Relaxed structures: Pb2MgSe2Te

A uniaxial stress strained Pb2MgSe2Te along [0001]. Positive strain is tensile. Indices refer to the conventional cell of the ordered crystal (P-3m1). The atoms and the rest of the lattice relaxed, so that the only stress is the imposed one.

Pb2MgSe2Te (P-3m1), relaxed in PBEsol (VASP):
{"group": "P-3m1", "cell": {"a": 4.235, "c": 10.539}, "sites": [["Mg", "1b", 0, 0, 0.5], ["Pb", "2d", "1/3", "2/3", 0.809], ["Se", "2d", "1/3", "2/3", 0.366], ["Te", "1a", 0, 0, 0]]}

Pb2MgSe2Te (P-3m1), relaxed in PBE (GPAW):
{"group": "P-3m1", "cell": {"a": 4.295, "c": 10.71}, "sites": [["Mg", "1b", 0, 0, 0.5], ["Pb", "2d", "1/3", "2/3", 0.8092], ["Se", "2d", "1/3", "2/3", 0.3664], ["Te", "1a", 0, 0, 0]]}

Pb2MgSe2Te (P-3m1), relaxed in r2SCAN (VASP):
{"group": "P-3m1", "cell": {"a": 4.269, "c": 10.692}, "sites": [["Mg", "1b", 0, 0, 0.5], ["Pb", "2d", "1/3", "2/3", 0.809], ["Se", "2d", "1/3", "2/3", 0.3665], ["Te", "1a", 0, 0, 0]]}

Pb2MgSe2Te (P-3m1), relaxed in vdW-DF-C09 (SIESTA):
{"group": "P-3m1", "cell": {"a": 4.264, "c": 10.646}, "sites": [["Mg", "1b", 0, 0, 0.5], ["Pb", "2d", "1/3", "2/3", 0.8095], ["Se", "2d", "1/3", "2/3", 0.3659], ["Te", "1a", 0, 0, 0]]}

Pb2MgSe2Te (P-3m1), +0.8% uniaxial strain along [0001], relaxed in PBEsol (VASP):
{"group": "P-3m1", "cell": {"a": 4.223, "c": 10.623}, "sites": [["Mg", "1b", 0, 0, 0.5], ["Pb", "2d", "1/3", "2/3", 0.8091], ["Se", "2d", "1/3", "2/3", 0.3659], ["Te", "1a", 0, 0, 0]]}

Pb2MgSe2Te (P-3m1), +0.8% uniaxial strain along [0001], relaxed in PBE (GPAW):
{"group": "P-3m1", "cell": {"a": 4.283, "c": 10.796}, "sites": [["Mg", "1b", 0, 0, 0.5], ["Pb", "2d", "1/3", "2/3", 0.8094], ["Se", "2d", "1/3", "2/3", 0.3663], ["Te", "1a", 0, 0, 0]]}

Pb2MgSe2Te (P-3m1), +1.6% uniaxial strain along [0001], relaxed in PBEsol (VASP):
{"group": "P-3m1", "cell": {"a": 4.211, "c": 10.708}, "sites": [["Mg", "1b", 0, 0, 0.5], ["Pb", "2d", "1/3", "2/3", 0.8092], ["Se", "2d", "1/3", "2/3", 0.3658], ["Te", "1a", 0, 0, 0]]}

Pb2MgSe2Te (P-3m1), +1.6% uniaxial strain along [0001], relaxed in PBE (GPAW):
{"group": "P-3m1", "cell": {"a": 4.272, "c": 10.882}, "sites": [["Mg", "1b", 0, 0, 0.5], ["Pb", "2d", "1/3", "2/3", 0.8095], ["Se", "2d", "1/3", "2/3", 0.3662], ["Te", "1a", 0, 0, 0]]}

Pb2MgSe2Te (P-3m1), +2.4% uniaxial strain along [0001], relaxed in PBEsol (VASP):
{"group": "P-3m1", "cell": {"a": 4.2, "c": 10.792}, "sites": [["Mg", "1b", 0, 0, 0.5], ["Pb", "2d", "1/3", "2/3", 0.8093], ["Se", "2d", "1/3", "2/3", 0.3657], ["Te", "1a", 0, 0, 0]]}

Pb2MgSe2Te (P-3m1), +2.4% uniaxial strain along [0001], relaxed in PBE (GPAW):
{"group": "P-3m1", "cell": {"a": 4.261, "c": 10.968}, "sites": [["Mg", "1b", 0, 0, 0.5], ["Pb", "2d", "1/3", "2/3", 0.8095], ["Se", "2d", "1/3", "2/3", 0.3661], ["Te", "1a", 0, 0, 0]]}

Pb2MgSe2Te (P-3m1), +2.4% uniaxial strain along [0001], relaxed in r2SCAN (VASP):
{"group": "P-3m1", "cell": {"a": 4.236, "c": 10.948}, "sites": [["Mg", "1b", 0, 0, 0.5], ["Pb", "2d", "1/3", "2/3", 0.8092], ["Se", "2d", "1/3", "2/3", 0.3663], ["Te", "1a", 0, 0, 0]]}

Pb2MgSe2Te (P-3m1), +2.4% uniaxial strain along [0001], relaxed in vdW-DF-C09 (SIESTA):
{"group": "P-3m1", "cell": {"a": 4.229, "c": 10.901}, "sites": [["Mg", "1b", 0, 0, 0.5], ["Pb", "2d", "1/3", "2/3", 0.8098], ["Se", "2d", "1/3", "2/3", 0.3656], ["Te", "1a", 0, 0, 0]]}

Pb2MgSe2Te (P-3m1), +2.4% uniaxial strain along [0001], other dimensions held, relaxed in PBEsol (VASP):
{"group": "P-3m1", "cell": {"a": 4.235, "c": 10.792}, "sites": [["Mg", "1b", 0, 0, 0.5], ["Pb", "2d", "1/3", "2/3", 0.8094], ["Se", "2d", "1/3", "2/3", 0.3654], ["Te", "1a", 0, 0, 0]]}

Pb2MgSe2Te (P-3m1), +2.4% uniaxial strain along [0001], other dimensions held, relaxed in PBE (GPAW):
{"group": "P-3m1", "cell": {"a": 4.294, "c": 10.968}, "sites": [["Mg", "1b", 0, 0, 0.5], ["Pb", "2d", "1/3", "2/3", 0.8097], ["Se", "2d", "1/3", "2/3", 0.3659], ["Te", "1a", 0, 0, 0]]}
